Relaxed structures: ZrSi

The amount of Nb in strained ZrSi was varied, by putting it in place of one Zr atom in cells of 32, 16 and 8 atoms. In each cell the atoms and the lattice normal to the strained plane relaxed.

ZrSi (Pnma), under -0.75% of biaxial strain in the (010) plane, relaxed in PBE (GPAW):
{"group": "Pnma", "cell": {"a": 6.965, "b": 3.822, "c": 5.282}, "sites": [["Si", "4c", 0.0425, 0.25, 0.6385], ["Zr", "4c", 0.1763, 0.25, 0.1262]]}

Nb substituting for Zr in ZrSi (Pnma), under -0.75% of biaxial strain in the (010) plane, 6.25% Nb, relaxed in PBE (GPAW):
32
Lattice="5.2824 6.9649 0 5.2824 -6.9649 0 5.2824 0 -7.6034" pbc="T T T"
Zr 8.59 -4.713 -6.653
Si 11.343 -3.8 -6.653
Zr 9.911 -1.22 -6.653
Si 7.2 -0.277 -6.653
Si 12.481 -0.3 -6.653
Nb 8.596 2.25 -6.653
Si 11.276 3.175 -6.653
Zr 9.899 5.737 -6.653
Si 9.838 -3.185 -4.757
Zr 7.252 -2.253 -4.764
Si 8.657 0.325 -4.773
Zr 5.95 1.232 -4.754
Zr 11.226 1.226 -4.755
Si 9.819 3.759 -4.77
Zr 7.264 4.701 -4.755
Si 8.654 -6.667 -4.747
Zr 8.582 -4.706 -2.851
Si 6.007 -3.779 -2.857
Zr 9.896 -1.229 -2.853
Si 7.191 -0.297 -2.858
Zr 8.582 2.259 -2.852
Zr 4.614 -1.229 -2.85
Si 6.007 3.186 -2.846
Si 7.191 6.668 -2.845
Si 8.654 0.298 -0.955
Zr 5.95 -5.732 -0.949
Si 4.555 -3.185 -0.945
Zr 7.264 -2.264 -0.947
Si 3.375 0.325 -0.93
Zr 5.943 1.226 -0.947
Si 4.537 3.759 -0.932
Zr 7.252 4.712 -0.939

Nb substituting for Zr in ZrSi (Pnma), under -0.75% of biaxial strain in the (010) plane, 12.5% Nb, relaxed in PBE (GPAW):
16
Lattice="-5.2824 0 3.7902 -5.2824 0 -3.7902 0 -6.9649 0" pbc="T T T"
Si -4.571 -3.788 -2.843
Zr -5.943 -1.224 -2.843
Si -7.193 -6.639 -0.967
Zr -4.619 -5.733 -0.951
Si -6.022 -3.206 -0.96
Zr -8.589 -2.262 -0.951
Si -1.911 -6.639 -0.928
Zr -3.307 -2.262 -0.944
Zr -7.265 -4.71 0.948
Nb -1.974 -4.712 0.948
Si -4.521 -3.801 0.948
Zr -5.948 -1.229 0.948
Si -8.646 -0.293 0.948
Si -3.368 -0.284 0.948
Zr -4.619 -5.733 2.846
Si -6.022 -3.206 2.855

Nb substituting for Zr in ZrSi (Pnma), under -0.75% of biaxial strain in the (010) plane, 25% Nb, relaxed in PBE (GPAW):
8
Lattice="0 0 3.7528 -5.2824 0 0 0 -6.9649 0" pbc="T T T"
Nb -1.99 -4.715 0.938
Si -4.543 -3.805 0.938
Zr -0.655 -1.225 0.938
Si -3.355 -0.279 0.938
Si -1.909 -6.611 2.815
Zr -4.619 -5.732 2.815
Si -0.75 -3.228 2.815
Zr -3.309 -2.265 2.815
